Relaxed structures: RuGe

The amount of Be in RuGe was varied, by putting it in place of one Ru atom in cells of 32, 16 and 8 atoms. In each cell the atoms and the lattice relaxed.

RuGe (P213), relaxed in HISS+SOC (our DFT code):
{"group": "P2_13", "cell": {"a": 4.802}, "sites": [["Ge", "4a", 0.1629, 0.8371, 0.3371], ["Ru", "4a", 0.1284, 0.6284, 0.8716]]}

Be substituting for Ru in RuGe (P213), 6.25% Be, relaxed in r2SCAN (our DFT code):
{"group": "R3", "cell": {"a": 13.648, "c": 8.456}, "sites": [["Be", "3a", 0, 0, 0.3074], ["Ge", "3a", 0, 0, 0.6571], ["Ge", "9b", 0.0008, 0.503, 0.6683], ["Ge", "9b", 0.0484, 0.1861, 0.4536], ["Ge", "9b", 0.0546, 0.6998, 0.4459], ["Ge", "9b", 0.1405, 0.4443, 0.447], ["Ge", "9b", 0.1419, 0.0258, 0.1037], ["Ru", "9b", 0.0018, 0.5032, 0.3761], ["Ru", "9b", 0.002, 0.8755, 0.8769], ["Ru", "9b", 0.0023, 0.3756, 0.8768], ["Ru", "9b", 0.04, 0.8393, 0.215], ["Ru", "9b", 0.1745, 0.7111, 0.2153]]}

Be substituting for Ru in RuGe (P213), 6.25% Be, relaxed in PBEsol (our DFT code):
{"group": "R3", "cell": {"a": 13.583, "c": 8.408}, "sites": [["Be", "3a", 0, 0, 0.3151], ["Ge", "3a", 0, 0, 0.6557], ["Ge", "9b", 0.0008, 0.5028, 0.667], ["Ge", "9b", 0.0488, 0.188, 0.4527], ["Ge", "9b", 0.054, 0.6997, 0.4459], ["Ge", "9b", 0.141, 0.025, 0.1044], ["Ge", "9b", 0.1411, 0.4447, 0.4474], ["Ru", "9b", 0.0016, 0.5031, 0.3732], ["Ru", "9b", 0.0036, 0.8762, 0.8771], ["Ru", "9b", 0.0042, 0.3767, 0.8779], ["Ru", "9b", 0.0389, 0.8373, 0.2155], ["Ru", "9b", 0.1756, 0.7118, 0.2154]]}

Be substituting for Ru in RuGe (P213), 6.25% Be, relaxed in LDA (VASP):
{"group": "R3", "cell": {"a": 13.539, "c": 8.382}, "sites": [["Be", "3a", 0, 0, 0.3135], ["Ge", "3a", 0, 0, 0.6562], ["Ge", "9b", 0.0008, 0.5029, 0.6673], ["Ge", "9b", 0.0487, 0.1878, 0.4526], ["Ge", "9b", 0.0541, 0.6997, 0.4459], ["Ge", "9b", 0.1408, 0.4445, 0.4472], ["Ge", "9b", 0.1413, 0.0252, 0.1042], ["Ru", "9b", 0.0018, 0.5033, 0.3735], ["Ru", "9b", 0.0035, 0.8762, 0.877], ["Ru", "9b", 0.0041, 0.3767, 0.8778], ["Ru", "9b", 0.0389, 0.8375, 0.2158], ["Ru", "9b", 0.1755, 0.7117, 0.2155]]}

Be substituting for Ru in RuGe (P213), 6.25% Be, relaxed in r2SCAN+rVV10 (our DFT code):
{"group": "R3", "cell": {"a": 13.604, "c": 8.425}, "sites": [["Be", "3a", 0, 0, 0.3111], ["Ge", "3a", 0, 0, 0.6562], ["Ge", "9b", 0.0008, 0.5028, 0.6676], ["Ge", "9b", 0.0486, 0.1869, 0.4534], ["Ge", "9b", 0.0543, 0.6997, 0.4458], ["Ge", "9b", 0.1408, 0.4445, 0.4472], ["Ge", "9b", 0.1414, 0.0255, 0.104], ["Ru", "9b", 0.0016, 0.5031, 0.3748], ["Ru", "9b", 0.0027, 0.8758, 0.877], ["Ru", "9b", 0.0031, 0.376, 0.8773], ["Ru", "9b", 0.0396, 0.8384, 0.2151], ["Ru", "9b", 0.175, 0.7115, 0.2153]]}

Be substituting for Ru in RuGe (P213), 6.25% Be, relaxed in HSE06 (our DFT code):
{"group": "R3", "cell": {"a": 13.571, "c": 8.4}, "sites": [["Be", "3a", 0, 0, 0.3102], ["Ge", "3a", 0, 0, 0.6559], ["Ge", "9b", 0.0003, 0.5025, 0.6673], ["Ge", "9b", 0.0494, 0.1882, 0.4537], ["Ge", "9b", 0.054, 0.6994, 0.4462], ["Ge", "9b", 0.141, 0.4448, 0.4474], ["Ge", "9b", 0.1414, 0.0255, 0.1043], ["Ru", "9b", 0.0015, 0.503, 0.3745], ["Ru", "9b", 0.0027, 0.8759, 0.8769], ["Ru", "9b", 0.0033, 0.376, 0.8778], ["Ru", "9b", 0.0396, 0.8383, 0.214], ["Ru", "9b", 0.1747, 0.7113, 0.2159]]}

Be substituting for Ru in RuGe (P213), 6.25% Be, relaxed in HISS+SOC (our DFT code):
{"group": "R3", "cell": {"a": 13.499, "c": 8.353}, "sites": [["Be", "3a", 0, 0, 0.3113], ["Ge", "3a", 0, 0, 0.6537], ["Ge", "9b", 0, 0.502, 0.6664], ["Ge", "9b", 0.0499, 0.1893, 0.4543], ["Ge", "9b", 0.0538, 0.699, 0.4468], ["Ge", "9b", 0.141, 0.0256, 0.1049], ["Ge", "9b", 0.1413, 0.4451, 0.4479], ["Ru", "9b", 0.0013, 0.5027, 0.3738], ["Ru", "9b", 0.0031, 0.8763, 0.8764], ["Ru", "9b", 0.0038, 0.3763, 0.8787], ["Ru", "9b", 0.04, 0.8379, 0.2134], ["Ru", "9b", 0.1747, 0.7117, 0.2157]]}

Be substituting for Ru in RuGe (P213), 12.5% Be, relaxed in r2SCAN (our DFT code):
{"group": "R3", "cell": {"a": 6.789, "c": 16.953}, "sites": [["Be", "3a", 0, 0, 0.1619], ["Ge", "3a", 0, 0, 0.3312], ["Ge", "3a", 0, 0, 0.8344], ["Ge", "9b", 0.0998, 0.3861, 0.2258], ["Ge", "9b", 0.1058, 0.3888, 0.7204], ["Ru", "3a", 0, 0, 0.6879], ["Ru", "9b", 0.0203, 0.7529, 0.9402], ["Ru", "9b", 0.0803, 0.6762, 0.1085]]}

Be substituting for Ru in RuGe (P213), 12.5% Be, relaxed in PBEsol (our DFT code):
{"group": "R3", "cell": {"a": 6.763, "c": 16.839}, "sites": [["Be", "3a", 0, 0, 0.165], ["Ge", "3a", 0, 0, 0.3308], ["Ge", "3a", 0, 0, 0.8339], ["Ge", "9b", 0.0996, 0.3887, 0.2254], ["Ge", "9b", 0.1051, 0.3896, 0.7204], ["Ru", "3a", 0, 0, 0.6866], ["Ru", "9b", 0.0232, 0.7533, 0.9402], ["Ru", "9b", 0.0786, 0.6727, 0.1086]]}

Be substituting for Ru in RuGe (P213), 12.5% Be, relaxed in LDA (VASP):
{"group": "R3", "cell": {"a": 6.741, "c": 16.789}, "sites": [["Be", "3a", 0, 0, 0.1645], ["Ge", "3a", 0, 0, 0.3311], ["Ge", "3a", 0, 0, 0.8341], ["Ge", "9b", 0.0994, 0.3884, 0.2253], ["Ge", "9b", 0.1052, 0.3893, 0.7203], ["Ru", "3a", 0, 0, 0.6867], ["Ru", "9b", 0.0233, 0.753, 0.9402], ["Ru", "9b", 0.0789, 0.6731, 0.1087]]}

Be substituting for Ru in RuGe (P213), 12.5% Be, relaxed in r2SCAN+rVV10 (our DFT code):
{"group": "R3", "cell": {"a": 6.769, "c": 16.885}, "sites": [["Be", "3a", 0, 0, 0.1636], ["Ge", "3a", 0, 0, 0.3308], ["Ge", "3a", 0, 0, 0.8341], ["Ge", "9b", 0.0998, 0.387, 0.2256], ["Ge", "9b", 0.1056, 0.3892, 0.7205], ["Ru", "3a", 0, 0, 0.6872], ["Ru", "9b", 0.0214, 0.7533, 0.9402], ["Ru", "9b", 0.0796, 0.6744, 0.1085]]}

Be substituting for Ru in RuGe (P213), 12.5% Be, relaxed in HSE06 (our DFT code):
{"group": "R3", "cell": {"a": 6.75, "c": 16.877}, "sites": [["Be", "3a", 0, 0, 0.1617], ["Ge", "3a", 0, 0, 0.3301], ["Ge", "3a", 0, 0, 0.8343], ["Ge", "9b", 0.1009, 0.3868, 0.2258], ["Ge", "9b", 0.1052, 0.3889, 0.7209], ["Ru", "3a", 0, 0, 0.688], ["Ru", "9b", 0.0185, 0.753, 0.9405], ["Ru", "9b", 0.0801, 0.6737, 0.1081]]}

Be substituting for Ru in RuGe (P213), 12.5% Be, relaxed in HISS+SOC (our DFT code):
{"group": "R3", "cell": {"a": 6.715, "c": 16.772}, "sites": [["Be", "3a", 0, 0, 0.1619], ["Ge", "3a", 0, 0, 0.3294], ["Ge", "3a", 0, 0, 0.8339], ["Ge", "9b", 0.1014, 0.3876, 0.2261], ["Ge", "9b", 0.1053, 0.389, 0.7213], ["Ru", "3a", 0, 0, 0.6876], ["Ru", "9b", 0.0184, 0.7535, 0.9405], ["Ru", "9b", 0.0803, 0.6727, 0.1079]]}

Be substituting for Ru in RuGe (P213), 25% Be, relaxed in r2SCAN (our DFT code):
{"group": "R3", "cell": {"a": 6.664, "c": 8.689}, "sites": [["Be", "3a", 0, 0, 0.3004], ["Ge", "3a", 0, 0, 0.67], ["Ge", "9b", 0.0331, 0.6118, 0.7849], ["Ru", "9b", 0.0748, 0.4067, 0.5583]]}

Be substituting for Ru in RuGe (P213), 25% Be, relaxed in PBEsol (our DFT code):
{"group": "R3", "cell": {"a": 6.649, "c": 8.595}, "sites": [["Be", "3a", 0, 0, 0.3141], ["Ge", "3a", 0, 0, 0.6667], ["Ge", "9b", 0.0406, 0.6162, 0.783], ["Ru", "9b", 0.0774, 0.4043, 0.5567]]}

Be substituting for Ru in RuGe (P213), 25% Be, relaxed in LDA (VASP):
{"group": "R3", "cell": {"a": 6.623, "c": 8.584}, "sites": [["Be", "3a", 0, 0, 0.3105], ["Ge", "3a", 0, 0, 0.6679], ["Ge", "9b", 0.0387, 0.6151, 0.7832], ["Ru", "9b", 0.0769, 0.4049, 0.5573]]}

Be substituting for Ru in RuGe (P213), 25% Be, relaxed in r2SCAN+rVV10 (our DFT code):
{"group": "R3", "cell": {"a": 6.648, "c": 8.649}, "sites": [["Be", "3a", 0, 0, 0.3038], ["Ge", "3a", 0, 0, 0.6688], ["Ge", "9b", 0.0348, 0.613, 0.7845], ["Ru", "9b", 0.0758, 0.406, 0.558]]}

Be substituting for Ru in RuGe (P213), 25% Be, relaxed in HSE06 (our DFT code):
{"group": "R3", "cell": {"a": 6.634, "c": 8.621}, "sites": [["Be", "3a", 0, 0, 0.3047], ["Ge", "3a", 0, 0, 0.667], ["Ge", "9b", 0.0363, 0.6135, 0.7849], ["Ru", "9b", 0.0756, 0.4066, 0.5579]]}

Be substituting for Ru in RuGe (P213), 25% Be, relaxed in HISS+SOC (our DFT code):
{"group": "R3", "cell": {"a": 6.601, "c": 8.571}, "sites": [["Be", "3a", 0, 0, 0.304], ["Ge", "3a", 0, 0, 0.6655], ["Ge", "9b", 0.0361, 0.6132, 0.7856], ["Ru", "9b", 0.076, 0.4072, 0.5579]]}
